Trigonal TaPtSe2Te2 from first principles

The starting structure is that of PtSe2 (P-3m1), with 1/2 of the Pt replaced by Ta and 1/2 of the Se replaced by Te in one ordered arrangement.

Structure relaxed by r2SCAN+rVV10 in our DFT code. Also run on that structure: the hybrid HSE06 (our DFT code). Relaxed separately: rVV10 (our DFT code).

Computing times, on virtual CPUs of a shared AMD EPYC server
Method | k-points | One run
r2SCAN+rVV10 (our DFT code) | 11×11×3 | 43 s on 1 CPU
r2SCAN+rVV10 (VASP) | 11×11×3 | not given
rVV10 (our DFT code) | 11×11×3 | 30 s on 1 CPU
r2SCAN+rVV10 (VASP, second run) | 11×11×3 | not given
HLE17 (VASP) | 11×11×3 | not given
HSE06 (our DFT code) | 10×10×3 | 34 s on 6 CPUs
One run is the wall time to compute the 6-atom cell from scratch, at fixed geometry with those k-points, plus any analysis of its bands, orbitals and charges, which differs between methods.

HSE06 tends to make a metal's bands too wide and its moments too large, so a GGA is often nearer to measurement. The density of states is a broadened average over interpolated bands, and can be 20% or more from the value at the Fermi level itself.

data_TaPtSe2Te2
_symmetry_space_group_name_H-M 'P-3m1'
_symmetry_Int_Tables_number 164
_cell_length_a 3.711
_cell_length_b 3.711
_cell_length_c 12.345
_cell_angle_alpha 90
_cell_angle_beta 90
_cell_angle_gamma 120
loop_
_atom_site_label
_atom_site_fract_x
_atom_site_fract_y
_atom_site_fract_z
Se1 0.6667 0.3333 0.3939
Te1 0.3333 0.6667 0.145
Ta1 0 0 0
Pt1 0 0 0.5

At 0 K, rVV10 finds no imaginary vibration at the zone centre.

Property | Method and value
Formation energy (eV/atom) | r2SCAN+rVV10 gives −0.413, rVV10 gives −0.289
Volume per atom (Å³) | r2SCAN+rVV10 gives 24.54, rVV10 gives 25.31
Bulk modulus (GPa) | r2SCAN+rVV10 gives 40, rVV10 gives 41
Density of states at E_F (states/eV per atom) | r2SCAN+rVV10 gives 0.39, HSE06 gives 0.32, rVV10 gives 0.46
Shear modulus (GPa) | r2SCAN+rVV10 gives 25, rVV10 gives 24
Highest phonon at Γ (cm⁻¹) | rVV10 gives 215

It has no band gap in r2SCAN+rVV10, and the states at the Fermi level are mainly Ta d. It has none in HSE06 either.